Relaxed structures: ZnGa2S2Se2

One point defect at a time was put into ZnGa2S2Se2: Ga vacancy; Se vacancy; H interstitial. The perfect cell has 28 atoms. Its lattice was held, and the atoms relaxed.

ZnGa2S2Se2 (Cmm2), relaxed in LDA (GPAW):
{"group": "Cmm2", "cell": {"a": 7.381, "b": 7.519, "c": 5.342}, "sites": [["Ga", "4c", 0.25, 0.25, 0.4923], ["S", "4e", 0, 0.2603, 0.2337], ["Se", "4d", 0.2246, 0.5, 0.77], ["Zn", "2a", 0, 0, 0.0081]]}

A neutral Ga vacancy in ZnGa2S2Se2 (Cmm2), 28-atom cell, spin-polarized, relaxed in LDA (GPAW):
27
Lattice="0 7.3807 -5.3419 0 7.3807 5.3419 7.519 0 5.3419" pbc="T T T"
Se 0.308 5.822 -3.512
Ga 1.789 9.262 -2.682
S 1.455 7.219 -1.685
S 1.804 11.091 -1.265
S 5.608 7.339 -1.229
Zn 0.021 0.023 0.006
Zn 3.739 11.048 0.006
Se 3.776 8.898 1.097
Se 3.79 5.59 1.176
Se 0.007 9.556 1.281
Se 3.452 12.63 1.83
Ga 5.639 9.226 2.617
Ga 1.88 5.536 2.662
Ga 1.97 9.19 2.66
Ga 5.639 1.845 2.762
Ga 5.606 5.61 2.757
Ga 5.672 12.842 2.757
S 2.304 11.233 3.656
S 5.671 3.733 4.113
S 1.955 7.361 4.076
S 5.38 7.471 4.106
S 5.899 10.981 4.106
Zn 7.374 7.56 5.259
Zn 3.905 10.892 5.259
Se 7.502 2.173 6.438
Se 7.489 5.481 6.518
Se 3.752 8.896 6.623

A neutral Se vacancy in ZnGa2S2Se2 (Cmm2), 28-atom cell, relaxed in LDA (GPAW):
27
Lattice="0 7.3807 -5.3419 0 7.3807 5.3419 7.519 0 5.3419" pbc="T T T"
Ga 1.851 5.59 -2.611
S 1.747 3.663 -1.287
S 1.966 7.345 -1.153
S 5.553 7.345 -1.153
S 1.834 11.021 -1.225
Se 3.759 9.125 1.23
Se 0.021 12.71 1.212
Se 0.31 1.975 1.325
Se 3.759 5.628 1.267
Ga 1.748 9.191 2.633
Ga 5.771 9.191 2.633
Ga 1.844 5.462 2.725
Ga 5.675 5.462 2.725
Ga 2.416 1.79 2.76
Ga 5.103 1.79 2.76
S 1.958 7.364 4.03
S 5.561 7.364 4.03
S 5.685 3.64 4.117
S 5.772 11.044 4.055
Zn 3.759 11.337 4.948
Zn 3.759 3.839 5.349
Zn 0.045 7.41 5.304
Zn 7.474 7.41 5.304
Se 7.498 5.329 6.554
Se 3.759 5.889 6.625
Se 7.209 9.356 6.667
Ga 5.668 5.59 8.073

A neutral H interstitial in ZnGa2S2Se2 (Cmm2), 28-atom cell, relaxed in LDA (GPAW):
29
Lattice="0 7.3807 -5.3419 0 7.3807 5.3419 7.519 0 5.3419" pbc="T T T"
Ga 1.865 5.553 -2.63
Ga 1.863 9.229 -2.642
S 1.77 3.69 -1.267
S 1.94 7.393 -1.258
S 1.759 11.071 -1.26
S 5.534 7.327 -1.231
Zn 3.608 11.071 0.078
Se 3.723 5.734 1.181
Se 3.744 9.01 1.211
Se 0.004 9.431 1.188
Se 0.004 12.712 1.188
Ga 5.648 5.709 2.623
Ga 1.863 5.533 2.7
Ga 1.865 9.209 2.711
Ga 5.615 9.257 2.712
Ga 5.615 12.885 2.712
S 5.453 3.69 3.922
S 1.94 7.368 4.084
S 5.534 7.434 4.11
S 5.697 11.071 4.105
H 6.611 3.69 4.686
Zn 7.512 7.397 5.275
Zn 3.732 11.071 5.284
Se 7.488 2.016 6.54
Se 7.488 5.365 6.54
Se 3.723 9.027 6.523
Se 3.744 5.752 6.553
Ga 5.648 9.053 7.965
Zn 7.512 7.365 10.616
